Crystal record: Pb2ZrTiO6 (Amm2)

The starting structure is that of PbTiO3 (P4mm), with 1/2 of the Ti replaced by Zr in one ordered arrangement.

The DFT code relaxed the cell in PBEsol, with the DFT code's soft PAW datasets, plane waves to 420 eV, Gaussian smearing of 0.02 eV. That geometry also served for the hybrid HSEsol. A copy was also relaxed with the machine-learned potential SevenNet-l3i5.

Computing times, on virtual CPUs of a shared Intel Xeon (Granite Rapids) server
Method | k-points | One run
PBEsol | 6×4×4 | 52 s on 1 CPU
r2SCAN | 6×4×4 | 40 s on 1 CPU
HSEsol | 3×2×2 | 53 s on 1 CPU
SevenNet-l3i5 | n/a | under 1 s on 1 CPU
One run is the wall time to compute the 10-atom cell from scratch, at fixed geometry with those k-points, plus any analysis of its bands, orbitals and charges, which differs between methods.

Spin-orbit coupling is left out of the properties listed below, though the crystal holds Pb.

The crystal is orthorhombic (Amm2). Its primitive cell in POSCAR format:
Pb2ZrTiO6
1.0
4.0152 0 0
0 3.9992 4.1944
0 -3.9992 4.1944
O Ti Zr Pb
6 1 1 2
Direct
0 0.9988 0.9988
0.5 0.2431 0.7628
0.5 0.7491 0.7491
0 0.5143 0.5143
0.5 0.7628 0.2431
0.5 0.2364 0.2364
0.5 0.9597 0.9597
0.5 0.4714 0.4714
0 0.4198 0.9544
0 0.9544 0.4198

Zr has 6 O at 1.97 to 2.33 Å; Ti has 6 O at 1.77 to 2.32 Å; Pb has 8 O at 2.44 to 2.98 Å.

Property | PBEsol | HSEsol | SevenNet-l3i5
Band gap (eV) | 2.21 | 3.20 | n/a
Formation energy (eV/atom) | −2.443 | n/a | −2.362
Volume per atom (Å³) | 13.47 | n/a | 14.49
Harmonic-mean hole mass (m_e) | 0.55 | n/a | n/a
Highest TO phonon at Γ (cm⁻¹) | 788 | n/a | 776

In PBEsol the gap is direct; the valence edge is mainly O p and Pb s; the conduction edge is mainly Pb p.

A sample of this composition has been made, with a cell that fits P4mm (Frantti et al., 2000).

At 0 K, PBEsol finds it unstable, with imaginary vibration at the zone centre (down to 49i cm⁻¹).